Ag2GeBr4 (C2/m)

This crystal was built from Ag2PbBr4 (C2/m) by replacing Pb by Ge.

VASP relaxed the cell in PBEsol, with PBE PAW potentials (Ge_d, Br, Ag), a 500 eV cutoff, Gaussian smearing of 0.02 eV. That geometry also served for the hybrid HSE06 (VASP) and OFR2 (VASP). A copy was also relaxed with the machine-learned potential PET-OMat-S.

Computing times, on virtual CPUs of a shared Intel Xeon server
Method | k-points | One run
PBEsol (VASP) | 6×6×4 | 3.9 min on 1 CPU
OFR2 (VASP) | 6×6×4 | 2.4 min on 2 CPUs
r2SCAN (VASP) | 6×6×4 | 3 min on 4 CPUs
HSE06 (VASP) | 4×4×2 | 4.9 min on 16 CPUs
PET-OMat-S | n/a | under 1 s on 1 CPU
One run is the wall time to compute the 7-atom cell from scratch, at fixed geometry with those k-points, plus any analysis of its bands, orbitals and charges, which differs between methods.

The formation energy's elemental references include the Br2 molecule. OFR2 is an orbital-free form of r2SCAN, made for metals, which takes the density's Laplacian in place of the kinetic energy density. OFR2 typically makes a semiconductor's gap 1.0 eV too narrow.

Monoclinic, C2/m (No. 12), with a = 12.597 Å, b = 4.193 Å, c = 7.474 Å, β = 102.9°
Br 4i (0.1304, 0, 0.356), 4i (0.3740, 0, 0.093)
Ag 4i (0.3803, 0, 0.438)
Ge 2a (0, 0, 0)

Ge has 6 Br at 2.80 to 2.81 Å.

Property | Method and value
Band gap (eV) | PBEsol gives 1.96, HSE06 gives 2.98, OFR2 gives 2.13
Formation energy (eV/atom) | PBEsol gives −0.511, PET-OMat-S gives −0.559
Volume per atom (Å³) | PBEsol gives 27.49, PET-OMat-S gives 30.53
Bulk modulus (GPa) | PET-OMat-S gives 14
Harmonic-mean electron mass (m_e) | PBEsol gives 0.403, OFR2 gives 0.434

In PBEsol the gap is indirect; the valence edge is mainly Br p; the conduction edge is mainly Ge p and Ag s. Local-orbital LDA in the program SIESTA has no result, as it relaxes the parent to another structure.

At 0 K, PET-OMat-S finds it unstable, with imaginary vibration at the zone centre (down to 39i cm⁻¹).